Crystal record: TaNbVGe2 (Pmc21)

This crystal was derived from TaNb2Ge2 (P4/mbm) by replacing 50% of the Nb by V in an ordered pattern.

Structure relaxed by r2SCAN in the program VASP. Relaxed separately: PBEsol (VASP) and the machine-learned potential PET-OMAD-S.

Computing times, on virtual CPUs of a shared Intel Xeon server
Method | k-points | One run
r2SCAN (VASP) | 5×5×9 | not given
r2SCAN (GPAW) | 5×5×9 | 3 min on 8 CPUs
PBEsol (VASP) | 5×5×9 | not given
MS0 (VASP) | 5×5×9 | not given
PET-OMAD-S | n/a | under 1 s on 1 CPU
One run is the wall time to compute the 10-atom cell from scratch, at fixed geometry with those k-points, plus any analysis of its bands, orbitals and charges, which differs between methods.

The density of states is a broadened average over interpolated bands, and can be 20% or more from the value at the Fermi level itself.

Property | r2SCAN | PBEsol | PET-OMAD-S
Formation energy (eV/atom) | −0.354 | −0.370 | −0.389
Volume per atom (Å³) | 15.78 | 15.49 | 15.47
Bulk modulus (GPa) | n/a | n/a | 177
Density of states within 0.4 eV of E_F (states/eV per atom) | 0.58 | 0.68 | n/a

It has no band gap in r2SCAN, and the states at the Fermi level are mainly V d, Ta d and Nb d.

At 0 K, PET-OMAD-S finds no imaginary vibration in a supercell of 20 atoms. Its r2SCAN energy of mixing from TaNb2Ge2 and TaV2Ge2 in the P4/mbm structure is +17 meV/atom.

data_TaNbVGe2
_symmetry_space_group_name_H-M 'Pmc21'
_symmetry_Int_Tables_number 26
_cell_length_a 3.428
_cell_length_b 6.707
_cell_length_c 6.865
_cell_angle_alpha 90
_cell_angle_beta 90
_cell_angle_gamma 90
loop_
_atom_site_label
_atom_site_fract_x
_atom_site_fract_y
_atom_site_fract_z
Ge1 0 0.1342 0.1381
Ge2 0 0.6088 0.3637
Nb1 0.5 0.0758 0.8415
V1 0.5 0.4345 0.1516
Ta1 0 0.2488 0.5051